Relaxed structures: LaNi2B2C

In LaNi2B2C, every Ni atom was replaced by Rh or Pt. Each began in the structure of LaNi2B2C, and the atoms and the lattice relaxed within its symmetry.

LaNi2B2C (I4/mmm), relaxed in r2SCAN (VASP):
{"group": "I4/mmm", "cell": {"a": 3.781, "c": 9.757}, "sites": [["B", "4e", 0, 0, 0.347], ["C", "2b", 0, 0, 0.5], ["La", "2a", 0, 0, 0], ["Ni", "4d", 0, 0.5, 0.25]]}

LaRh2B2C (I4/mmm), relaxed in r2SCAN (VASP):
{"group": "I4/mmm", "cell": {"a": 3.884, "c": 10.319}, "sites": [["B", "4e", 0, 0, 0.3545], ["C", "2b", 0, 0, 0.5], ["La", "2a", 0, 0, 0], ["Rh", "4d", 0, 0.5, 0.25]]}

LaRh2B2C (I4/mmm), held on the lattice of LaNi2B2C, relaxed in r2SCAN (VASP):
{"group": "I4/mmm", "cell": {"a": 3.781, "c": 9.759}, "sites": [["B", "4e", 0, 0, 0.3509], ["C", "2b", 0, 0, 0.5], ["La", "2a", 0, 0, 0], ["Rh", "4d", 0, 0.5, 0.25]]}
